Relaxed structures: Sr3Mg3Ga8

In Sr3Mg3Ga8, one Ga atom in 16 (5-fold site) was replaced by Al, Zn or Sn. All runs used one cell of 28 atoms, in which the atoms and the lattice relaxed.

Sr3Mg3Ga8 (C2/m), relaxed in r2SCAN:
{"group": "C2/m", "cell": {"a": 14.523, "b": 10.015, "c": 4.473, "beta": 107.92}, "sites": [["Ga", "8j", 0.1484, 0.2734, 0.1484], ["Ga", "8j", 0.1652, 0.1326, 0.6654], ["Mg", "2b", 0, 0.5, 0], ["Mg", "4h", 0, 0.2919, 0.5], ["Sr", "2a", 0, 0, 0], ["Sr", "4i", 0.2, 0.5, 0.7001]]}

Sr3Mg3Ga8 (C2/m), relaxed in PBEsol:
{"group": "C2/m", "cell": {"a": 14.411, "b": 9.92, "c": 4.45, "beta": 107.98}, "sites": [["Ga", "8j", 0.1484, 0.2737, 0.1483], ["Ga", "8j", 0.1656, 0.1322, 0.6657], ["Mg", "2b", 0, 0.5, 0], ["Mg", "4h", 0, 0.2917, 0.5], ["Sr", "2a", 0, 0, 0], ["Sr", "4i", 0.1998, 0.5, 0.7001]]}

Sr3Mg3Ga8 (C2/m), relaxed in HSE06:
{"group": "C2/m", "cell": {"a": 14.574, "b": 10.069, "c": 4.494, "beta": 107.93}, "sites": [["Ga", "8j", 0.149, 0.2733, 0.1491], ["Ga", "8j", 0.1651, 0.132, 0.6654], ["Mg", "2b", 0, 0.5, 0], ["Mg", "4h", 0, 0.2927, 0.5], ["Sr", "2a", 0, 0, 0], ["Sr", "4i", 0.1996, 0.5, 0.6996]]}

Al substituting for Ga (5-fold site) in Sr3Mg3Ga8 (C2/m), 1 in 16, relaxed in r2SCAN:
28
Lattice="-2.2378 5.0014 6.9125 -2.238 -5.0206 6.9264 8.9541 0.0002 0.0008" pbc="T T T"
Sr 0.008 0.004 0.007
Sr 4.469 0.005 0.008
Ga 2.241 -1.332 2.283
Ga 6.715 -1.326 2.285
Ga 2.24 1.331 2.292
Ga 6.716 1.333 2.292
Sr 0 -0.008 4.151
Sr 4.476 -0.01 4.155
Ga 2.243 -2.277 4.863
Ga 6.712 -2.278 4.866
Ga 2.231 2.268 4.876
Ga 6.724 2.268 4.878
Mg 0.005 -2.097 6.924
Mg 4.474 -2.099 6.92
Mg -2.232 -0.016 6.91
Mg 2.234 -0.01 6.916
Mg 0.001 2.076 6.907
Mg 4.477 2.056 6.939
Ga -2.237 -2.284 8.976
Ga 2.238 -2.277 8.963
Ga -2.238 2.265 8.974
Ga 2.24 2.26 8.98
Sr -0.015 0.001 9.674
Sr 4.496 -0.005 9.678
Al 2.239 -1.368 11.532
Ga -2.237 -1.344 11.55
Ga -2.238 1.319 11.557
Ga 2.239 1.297 11.559

Al substituting for Ga (5-fold site) in Sr3Mg3Ga8 (C2/m), 1 in 16, relaxed in PBEsol:
28
Lattice="-2.2265 4.9533 6.8603 -2.2267 -4.9714 6.8735 8.9087 0.0003 0.0008" pbc="T T T"
Sr 0.006 0.003 0.005
Sr 4.448 0.004 0.005
Ga 2.229 -1.313 2.271
Ga 6.681 -1.308 2.274
Ga 2.229 1.315 2.283
Ga 6.681 1.318 2.284
Sr 0 -0.008 4.122
Sr 4.453 -0.01 4.128
Ga 2.23 -2.251 4.826
Ga 6.679 -2.252 4.828
Ga 2.218 2.241 4.841
Ga 6.693 2.242 4.844
Mg 0.003 -2.081 6.871
Mg 4.452 -2.08 6.868
Mg -2.22 -0.015 6.86
Mg 2.221 -0.01 6.863
Mg 4.454 2.039 6.887
Mg 0.001 2.06 6.856
Ga -2.226 -2.259 8.906
Ga 2.226 -2.253 8.888
Ga -2.227 2.241 8.906
Ga 2.229 2.237 8.911
Sr -0.012 0 9.599
Sr 4.471 -0.005 9.602
Al 2.227 -1.349 11.44
Ga -2.226 -1.326 11.455
Ga -2.227 1.302 11.461
Ga 2.228 1.287 11.464

Al substituting for Ga (5-fold site) in Sr3Mg3Ga8 (C2/m), 1 in 16, relaxed in HSE06:
28
Lattice="-2.2461 5.0312 6.9321 -2.2463 -5.0481 6.9443 8.9928 0.0001 0.0026" pbc="T T T"
Sr 0.006 0.003 0.005
Sr 4.49 0.005 0.007
Ga 2.251 -1.331 2.288
Ga 6.746 -1.326 2.29
Ga 2.25 1.332 2.297
Ga 6.746 1.334 2.298
Sr 0.001 -0.007 4.169
Sr 4.497 -0.01 4.173
Ga 2.252 -2.29 4.868
Ga 6.742 -2.291 4.871
Ga 2.242 2.281 4.883
Ga 6.753 2.281 4.886
Mg 0.006 -2.101 6.942
Mg 4.495 -2.1 6.94
Mg -2.241 -0.014 6.931
Mg 2.245 -0.008 6.936
Mg 0.002 2.081 6.929
Mg 4.498 2.064 6.956
Ga -2.245 -2.296 9.008
Ga 2.25 -2.291 8.997
Ga -2.245 2.28 9.007
Ga 2.252 2.276 9.013
Sr -0.01 -0.002 9.698
Sr 4.512 -0.006 9.702
Al 2.25 -1.365 11.569
Ga -2.246 -1.343 11.583
Ga -2.246 1.32 11.589
Ga 2.25 1.303 11.593

Zn substituting for Ga (5-fold site) in Sr3Mg3Ga8 (C2/m), 1 in 16, relaxed in r2SCAN:
28
Lattice="-2.2322 5.0139 6.8988 -2.2321 -5.0134 6.8985 8.9348 0 0.0021" pbc="T T T"
Ga 2.234 -1.332 2.274
Ga 6.704 -1.332 2.271
Ga 2.241 1.336 2.282
Ga 6.697 1.335 2.277
Sr 0 0.003 4.136
Sr 4.469 0.005 4.142
Ga 2.242 -2.277 4.847
Ga 6.691 -2.278 4.848
Ga 2.255 2.302 4.862
Ga 6.679 2.302 4.86
Mg 0.008 -2.078 6.897
Mg 4.463 -2.084 6.891
Mg 2.236 0.005 6.899
Mg 6.702 -0.001 6.899
Mg 0.002 2.07 6.894
Mg 4.469 2.096 6.879
Ga -2.23 -2.279 8.946
Ga -2.23 2.276 8.944
Ga 2.237 -2.278 8.957
Ga 2.237 2.282 8.959
Sr 0.008 -0.002 9.67
Sr 4.465 0 9.666
Ga -2.234 -1.352 11.521
Zn 2.237 -1.342 11.524
Ga -2.234 1.334 11.524
Ga 2.236 1.293 11.543
Sr -4.462 0.002 13.79
Sr 0.001 -0.002 13.788

Zn substituting for Ga (5-fold site) in Sr3Mg3Ga8 (C2/m), 1 in 16, relaxed in PBEsol:
28
Lattice="-2.2212 4.9687 6.8411 -2.2212 -4.9664 6.8394 8.8912 0 0.0021" pbc="T T T"
Ga 2.223 -1.314 2.261
Ga 6.672 -1.315 2.261
Ga 2.229 1.318 2.27
Ga 6.666 1.317 2.266
Sr 0.001 0.002 4.104
Sr 4.447 0.006 4.111
Ga 2.232 -2.254 4.805
Ga 6.657 -2.255 4.808
Ga 2.245 2.28 4.817
Ga 6.645 2.279 4.815
Mg 0.008 -2.059 6.839
Mg 4.44 -2.067 6.833
Mg 2.227 0.006 6.84
Mg 6.668 0.001 6.838
Mg 0.002 2.054 6.835
Mg 4.447 2.084 6.819
Ga -2.219 -2.253 8.868
Ga 2.227 -2.25 8.89
Ga -2.219 2.254 8.869
Ga 2.227 2.259 8.888
Sr 0.006 0.001 9.583
Sr 4.444 0.003 9.579
Ga -2.223 -1.331 11.415
Zn 2.225 -1.324 11.418
Ga -2.223 1.317 11.42
Ga 2.225 1.27 11.439
Sr -4.439 0.004 13.674
Sr 0.001 0.001 13.674

Zn substituting for Ga (5-fold site) in Sr3Mg3Ga8 (C2/m), 1 in 16, relaxed in HSE06:
28
Lattice="-2.2438 5.047 6.9193 -2.2439 -5.0485 6.9203 8.9816 0.0001 0.002" pbc="T T T"
Ga 2.246 -1.335 2.276
Ga 6.74 -1.334 2.274
Ga 2.252 1.337 2.286
Ga 6.733 1.337 2.281
Sr 0 -0.001 4.153
Sr 4.492 0.003 4.161
Ga 2.252 -2.293 4.854
Ga 6.726 -2.294 4.854
Ga 2.261 2.314 4.87
Ga 6.719 2.313 4.869
Mg 0.007 -2.085 6.918
Mg 4.487 -2.088 6.914
Mg -2.242 -0.002 6.917
Mg 2.245 0.004 6.919
Mg 0.002 2.073 6.912
Mg 4.492 2.096 6.902
Ga -2.241 -2.298 8.983
Ga 2.249 -2.297 8.989
Ga -2.241 2.292 8.979
Ga 2.249 2.299 8.995
Sr 0.007 -0.001 9.693
Sr 4.488 0 9.69
Ga -2.246 -1.354 11.559
Zn 2.248 -1.343 11.567
Ga -2.246 1.335 11.561
Ga 2.247 1.303 11.58
Sr -4.484 0.001 13.832
Sr 0.001 -0.003 13.831

Sn substituting for Ga (5-fold site) in Sr3Mg3Ga8 (C2/m), 1 in 16, relaxed in r2SCAN:
28
Lattice="-2.2491 5.0401 6.9519 -2.2492 -5.047 6.9569 8.9878 0.0001 -0.0029" pbc="T T T"
Sr 0.02 0.009 0.027
Sr 4.473 0.006 0.024
Ga 2.25 -1.353 2.297
Ga 6.73 -1.341 2.323
Ga 2.237 1.316 2.267
Ga 6.749 1.322 2.259
Sr 0 -0.057 4.158
Sr 4.487 0.02 4.17
Ga 6.849 2.211 4.848
Ga 2.235 -2.267 4.914
Ga 6.754 -2.268 4.906
Ga 2.138 2.212 4.854
Mg -2.23 -0.002 6.949
Mg 0 2.11 6.941
Mg -0.021 -2.119 6.958
Mg 4.51 -2.097 6.961
Mg 2.226 -0.021 6.954
Mg 4.49 2.038 7.052
Ga 2.24 -2.298 8.946
Ga -2.255 2.278 9.01
Ga 2.243 2.28 8.973
Ga -2.247 -2.295 9.053
Sr -0.018 0.027 9.714
Sr 4.511 0.002 9.728
Ga 2.246 1.478 11.541
Ga -2.246 -1.302 11.631
Ga -2.247 1.348 11.605
Sn 2.239 -1.324 11.711

Sn substituting for Ga (5-fold site) in Sr3Mg3Ga8 (C2/m), 1 in 16, relaxed in PBEsol:
28
Lattice="-2.2379 4.9879 6.8947 -2.2384 -5.0013 6.9043 8.9438 0.0004 -0.0029" pbc="T T T"
Sr 0.019 0.009 0.026
Sr 4.452 0.006 0.022
Ga 2.239 -1.339 2.292
Ga 6.696 -1.327 2.308
Ga 2.227 1.298 2.26
Ga 6.714 1.305 2.251
Sr -0.002 -0.057 4.127
Sr 4.467 0.014 4.139
Ga 2.131 2.184 4.826
Ga 6.812 2.185 4.819
Ga 2.223 -2.243 4.881
Ga 6.724 -2.244 4.871
Mg -0.02 -2.104 6.906
Mg 4.487 -2.082 6.907
Mg -2.218 -0.01 6.898
Mg 2.214 -0.024 6.9
Mg -0.003 2.09 6.888
Mg 4.471 2.01 6.987
Ga 2.229 -2.28 8.875
Ga -2.244 2.25 8.933
Ga 2.231 2.251 8.888
Ga -2.237 -2.276 8.983
Sr -0.018 0.023 9.636
Sr 4.489 0 9.649
Ga 2.235 1.462 11.437
Ga -2.235 -1.289 11.533
Ga -2.235 1.33 11.503
Sn 2.229 -1.31 11.605

Sn substituting for Ga (5-fold site) in Sr3Mg3Ga8 (C2/m), 1 in 16, relaxed in HSE06:
28
Lattice="-2.2605 5.0566 6.9851 -2.2605 -5.0613 6.9886 9.031 0 -0.0036" pbc="T T T"
Sr 0.018 0.009 0.027
Sr 4.497 0.005 0.023
Ga 2.261 -1.353 2.313
Ga 6.761 -1.342 2.337
Ga 2.248 1.311 2.275
Ga 6.78 1.318 2.267
Sr -0.001 -0.057 4.186
Sr 4.509 0.018 4.196
Ga 2.246 -2.276 4.932
Ga 6.788 -2.278 4.923
Ga 2.152 2.226 4.866
Ga 6.877 2.225 4.858
Mg -0.024 -2.118 6.991
Mg 4.533 -2.099 6.992
Mg -2.243 0 6.983
Mg 2.238 -0.02 6.988
Mg -0.001 2.113 6.974
Mg 4.512 2.042 7.079
Ga 2.249 -2.306 9.003
Ga 2.253 2.289 9.016
Ga -2.258 -2.305 9.108
Ga -2.268 2.289 9.057
Sr -0.016 0.03 9.753
Sr 4.53 0.005 9.765
Ga 2.257 1.474 11.592
Ga -2.258 -1.294 11.686
Ga -2.258 1.35 11.655
Sn 2.25 -1.319 11.765
